Relaxed structures: Y2Rh2Au

Films of Y2Rh2Au with (100) faces were cut to different thicknesses. Each has the bulk's composition, and bare surfaces. Indices refer to the conventional cell of the ordered crystal (P4/mbm). The in-plane lattice was held at the bulk's, and all atoms relaxed.

The (100) surface of Y2Rh2Au (P4/mbm), 3.6 Å film, relaxed in r2SCAN (VASP):
5
Lattice="7.2314 0 0 0 3.849 0 0 0 15.4784" pbc="T T F"
Y 5.014 0 6.821
Rh 2.61 1.924 6.875
Au 0 1.924 7.739
Rh 4.621 1.924 8.604
Y 2.217 0 8.657

The (100) surface of Y2Rh2Au (P4/mbm), 3.6 Å film, relaxed in PBEsol (VASP):
5
Lattice="7.1363 0 0 0 3.8381 0 0 0 15.4784" pbc="T T F"
Y 4.961 0 6.815
Rh 2.565 1.919 6.902
Au 0 1.919 7.739
Rh 4.571 1.919 8.576
Y 2.176 0 8.663

The (100) surface of Y2Rh2Au (P4/mbm), 7.1 Å film, relaxed in r2SCAN (VASP):
10
Lattice="7.2314 0 0 0 3.849 0 0 0 19.0465" pbc="T T F"
Y 4.871 0 6.613
Rh 2.688 1.924 6.8
Au 0.016 1.924 7.8
Rh 4.643 1.924 8.577
Y 2.244 0 8.77
Y 5.86 0 10.276
Rh 1.028 1.924 10.47
Au 3.632 1.924 11.247
Rh 6.304 1.924 12.247
Y 1.255 0 12.433

The (100) surface of Y2Rh2Au (P4/mbm), 7.1 Å film, relaxed in PBEsol (VASP):
10
Lattice="7.1363 0 0 0 3.8381 0 0 0 19.0465" pbc="T T F"
Y 4.822 0 6.647
Rh 2.642 1.919 6.84
Au 0.019 1.919 7.812
Rh 4.578 1.919 8.589
Y 2.211 0 8.786
Y 5.779 0 10.26
Rh 1.01 1.919 10.457
Au 3.587 1.919 11.235
Rh 6.211 1.919 12.207
Y 1.253 0 12.4
